Relaxed structures: Bi2O3

The crystal structure of Bi2O3 was changed from P21/c to P-3m1, P-4b2 or P-421c. The composition was held, and the atoms and the lattice relaxed within each structure's symmetry.

Bi2O3 (P-4b2), unstable to distortion according to a learned potential, relaxed in r2SCAN (VASP):
{"group": "P-4b2", "cell": {"a": 8.253, "c": 5.445}, "sites": [["Bi", "8i", 0.0186, 0.2501, 0.7808], ["O", "2b", 0, 0, 0.5], ["O", "2c", 0, 0.5, 0], ["O", "4g", 0.2454, 0.2546, 0], ["O", "4h", 0.1259, 0.3741, 0.5]]}

Bi2O3 (P-4b2), unstable to distortion according to a learned potential, relaxed in PBEsol (Quantum ESPRESSO):
{"group": "P-4b2", "cell": {"a": 8.18, "c": 5.467}, "sites": [["Bi", "8i", 0.0164, 0.2485, 0.7809], ["O", "2b", 0, 0, 0.5], ["O", "2c", 0, 0.5, 0], ["O", "4g", 0.2485, 0.2515, 0], ["O", "4h", 0.1254, 0.3746, 0.5]]}
